Crystal record: Ca7Co2VO12 (R32)

The starting structure is that of Ca7CuPt2O12 (C2), with Cu replaced by V, and Pt replaced by Co.

Method
VASP relaxed the atoms and the lattice in PBE+U, with PBE PAW potentials (O, Ca_pv, V_pv, Co), a 520 eV cutoff, Gaussian smearing of 0.05 eV, U = 3.25 eV on V d, U = 3.32 eV on Co d and 4×4×4 k-points along the computed cell's own vectors. r2SCAN was run once at that geometry, with no U, from the same starting spins. The spins are collinear and spin–orbit coupling is left out, so no moment has an orbital part. An atom's moment is the part within a sphere round it, so the atoms' moments needn't add up to the cell's. In a test, such moments on V to Ni lay typically 0.2 to 0.4 μB from measured ordered moments.

Computing times, on virtual CPUs of a shared server
Method | k-points | Work | Runs | Total CPU time
PBE+U (VASP) | 4×4×4 | 1 cell of 22 atoms, relaxed | 8 | 2.4 h
r2SCAN (VASP) | 4×4×4 | 1 cell of 22 atoms, fixed geometry | 1 | 31 min
A total includes any relaxation, mostly from another method's geometry, and further runs for band edges, spin states, other properties or references, whose cells and meshes can differ.

The PBE+U formation energy is against the pure elements, each relaxed by the same method but with no U on V or Co. It includes the fitted corrections of Wang et al. (2021) that the Materials Project uses: −0.687 eV for each O, −1.700 eV for each V and −1.638 eV for each Co. In a test on known compounds, such values lay typically 0.05 eV per atom from measured enthalpies, and over 0.18 in one case of ten. It doesn't show whether the crystal is stable against other compounds.

Structure
The crystal is trigonal, R32 (No. 155, hexagonal axes), with a = 9.207 Å, c = 10.711 Å. These and the sites are of the conventional cell, and the computed one has 22 atoms.

Element | Site | Position | Spin moment in PBE+U (μB) | Spin moment in r2SCAN (μB)
O | 18f | 0.0204, 0.1709, 0.1251 | −0.02 | −0.01
O | 18f | 0.1842, 0.1580, 0.3481 | 0.00 | 0.00
Ca | 9e | 0, 0.6349, 1/2 | 0.00 | 0.00
Ca | 9d | 0, 0.3700, 0 | 0.00 | 0.00
Ca | 3b | 0, 0, 1/2 | 0.00 | 0.00
V | 3a | 0, 0, 0 | 1.05 | 1.02
Co | 6c | 0, 0, 0.2449 | 0.01 | 0.01

Results
Property | Method and value
Net spin moment of the 22-atom cell | PBE+U gives 1.00 μB, r2SCAN gives 0.99 μB
Formation energy | PBE+U gives −2.766 eV/atom
Volume | PBE+U gives 11.92 Å³ per atom

In PBE+U the state given has parallel spins, and a gap at the computed k-points. Its spins started with sizes of 3 μB on V and 0.6 μB on Co. The crystal was relaxed from a start with parallel spins. No other order was tried, so the true one is left open. The same was done from high starting moments on Co, which ended 56 meV per atom higher, with up to 3.0 μB on Co. The relaxation kept the symmetry of the atoms and their starting spins. Any distortions of under 0.02 Å were then averaged out. The crystal started in the space group C2 and ended in R32.